Relaxed structures: Mg3Zn5O8

One point defect at a time was put into Mg3Zn5O8: O vacancy (site 5 of 5); Mg vacancy (site 2 of 2). The perfect cell has 32 atoms. Its lattice was held, and the atoms relaxed.

Mg3Zn5O8 (Amm2), relaxed in LDA (Quantum ESPRESSO):
{"group": "Amm2", "cell": {"a": 3.195, "b": 12.743, "c": 8.962}, "sites": [["Mg", "2b", 0.5, 0, 0.3747], ["Mg", "4d", 0, 0.1246, 0.6262], ["O", "2a", 0, 0, 0.0008], ["O", "2a", 0, 0, 0.4998], ["O", "4d", 0, 0.249, 0.4999], ["O", "4e", 0.5, 0.1245, 0.7493], ["O", "4e", 0.5, 0.1252, 0.2498], ["Zn", "2b", 0.5, 0, 0.876], ["Zn", "4d", 0, 0.1261, 0.1246], ["Zn", "4e", 0.5, 0.2488, 0.8745]]}

A neutral O vacancy (site 5 of 5) in Mg3Zn5O8 (Amm2), 32-atom cell, relaxed in LDA (Quantum ESPRESSO):
31
Lattice="-6.3906 0 0 3.1953 -6.3714 4.481 -3.1953 6.3714 4.481" pbc="T T T"
Zn -1.598 0.024 1.034
Zn -4.793 0.034 1.075
O -1.598 -1.566 2.202
O -4.793 -1.542 2.231
O -4.793 1.594 2.253
O -1.598 1.574 2.252
Mg -3.187 -1.564 3.328
Mg -0.008 -1.564 3.328
Mg -6.387 1.596 3.369
Mg -3.199 1.596 3.369
Zn -6.376 4.735 3.411
Zn -3.21 4.735 3.411
O -3.187 -3.169 4.448
O -0.009 -3.169 4.448
O -6.387 0.003 4.516
O -3.199 0.003 4.516
O -6.348 3.152 4.557
O -3.238 3.152 4.557
Zn -1.598 -3.199 5.595
Zn 1.598 -3.237 5.565
Mg -4.793 -0.066 5.621
Zn -7.988 3.206 5.634
Mg -1.598 0.003 5.651
Zn -4.793 3.028 5.805
O -1.598 -1.614 6.742
O -4.793 -1.645 6.755
O -1.598 1.608 6.765
Zn -6.227 1.66 7.716
Zn -3.359 1.66 7.716
O -6.371 0.06 8.879
O -3.215 0.06 8.879

A neutral Mg vacancy (site 2 of 2) in Mg3Zn5O8 (Amm2), 32-atom cell, spin-polarized, relaxed in LDA (Quantum ESPRESSO):
{"group": "Imm2", "cell": {"a": 6.391, "b": 12.743, "c": 8.962}, "sites": [["Mg", "2a", 0, 0, 0.6138], ["Mg", "8e", 0.2468, 0.1255, 0.8782], ["O", "4c", 0.2092, 0, 0.7655], ["O", "4c", 0.2494, 0.5, 0.7497], ["O", "4d", 0, 0.127, 0.4925], ["O", "4d", 0, 0.1273, 0.0077], ["O", "4d", 0, 0.3657, 0.9899], ["O", "4d", 0, 0.3748, 0.4993], ["O", "8e", 0.2484, 0.249, 0.749], ["Zn", "2a", 0, 0, 0.1241], ["Zn", "2b", 0, 0.5, 0.6231], ["Zn", "4d", 0, 0.2498, 0.6232], ["Zn", "4d", 0, 0.2532, 0.1277], ["Zn", "8e", 0.2458, 0.3748, 0.8736]]}
